Crystal record: Sb5Se8 (F-43m)

The starting structure is a calculated one from the Alexandria database (agm005538664).

We optimised the atoms and lattice with plane-wave r2SCAN in our DFT code, keeping the symmetry. For comparison we relaxed it with PBEsol (our DFT code) and the machine-learned potential MACE-MPA-0.

Computing times, on virtual CPUs of a shared AMD EPYC server
Method | k-points | One run
r2SCAN (our DFT code) | 5×5×5 | 91 s on 1 CPU
r2SCAN (VASP) | 5×5×5 | not given
PBEsol (our DFT code) | 5×5×5 | 47 s on 1 CPU
r2SCAN+D4+SOC (our DFT code) | 5×5×5 | 2 min on 2 CPUs
TM (VASP) | 5×5×5 | not given
HSE06 (our DFT code) | 5×5×5 | 87 s on 12 CPUs
HSEsol (our DFT code) | 5×5×5 | 79 s on 12 CPUs
MACE-MPA-0 | n/a | under 1 s on 1 CPU
One run is the wall time to compute the 13-atom cell from scratch, at fixed geometry with those k-points, plus any analysis of its bands, orbitals and charges, which differs between methods.

The density of states is a broadened average over interpolated bands, and can be 20% or more from the value at the Fermi level itself.

Cubic, F-43m (No. 216), with a = 11.830 Å
Se 16e (0.1270, 0.1270, 0.1270), 16e (0.1172, 0.1172, 0.6172)
Sb 4a (0, 0, 0), 16e (0.1160, 0.1160, 0.3840)

Formation energy (eV/atom): r2SCAN gives −0.198, PBEsol gives −0.166, MACE-MPA-0 gives −0.226
Volume per atom (Å³): r2SCAN gives 31.84, PBEsol gives 30.75, MACE-MPA-0 gives 32.97
Bulk modulus (GPa): PBEsol gives 31
Density of states within 0.4 eV of E_F (states/eV per atom): r2SCAN gives 0.21, PBEsol gives 0.25
Shear modulus (GPa): PBEsol gives 4
Debye temperature from elasticity (K): PBEsol gives 95
Highest phonon at Γ (cm⁻¹): PBEsol gives 192, MACE-MPA-0 gives 185

It has no band gap in r2SCAN, and the states at the Fermi level are mainly Se p and Sb s. It has none in HSE06 or HSEsol either.

At 0 K, PBEsol finds no imaginary vibration at the zone centre, though MACE-MPA-0 finds almost no stiffness against one strain.